Relaxed structures: B3BiAsSb

In B3BiAsSb, one As atom in 4 was replaced by Si or Se. All runs used one cell of 24 atoms, in which the atoms and the lattice relaxed.

Si substituting for As in B3BiAsSb (P3m1), 1 in 4, relaxed in PBEsol (VASP):
{"group": "P3m1", "cell": {"a": 7.272, "c": 8.963}, "sites": [["As", "3d", 0.5009, 0.0018, 0.7483], ["B", "1a", 0, 0, 0.9728], ["B", "1b", "1/3", "2/3", 0.6803], ["B", "1c", "2/3", "1/3", 0.3389], ["B", "3d", 0.0007, 0.5004, 0.9761], ["B", "3d", 0.1666, 0.3332, 0.34], ["B", "3d", 0.3257, 0.1628, 0.6818], ["Bi", "1c", "2/3", "1/3", 0.0775], ["Bi", "3d", 0.1658, 0.3315, 0.078], ["Sb", "1b", "1/3", "2/3", 0.4261], ["Sb", "3d", 0.3336, 0.1668, 0.4275], ["Si", "1a", 0, 0, 0.7493]]}

Se substituting for As in B3BiAsSb (P3m1), 1 in 4, relaxed in PBEsol (VASP):
{"group": "P3m1", "cell": {"a": 7.359, "c": 8.906}, "sites": [["As", "3d", 0.5012, 0.0024, 0.751], ["B", "1a", 0, 0, 0.9774], ["B", "1b", "1/3", "2/3", 0.6796], ["B", "1c", "2/3", "1/3", 0.3397], ["B", "3d", 0.1662, 0.3325, 0.3414], ["B", "3d", 0.3538, 0.1769, 0.6796], ["B", "3d", 0.5003, 0.0007, 0.9802], ["Bi", "1c", "2/3", "1/3", 0.0751], ["Bi", "3d", 0.1667, 0.3335, 0.0751], ["Sb", "1b", "1/3", "2/3", 0.4241], ["Sb", "3d", 0.3346, 0.1673, 0.425], ["Se", "1a", 0, 0, 0.7474]]}
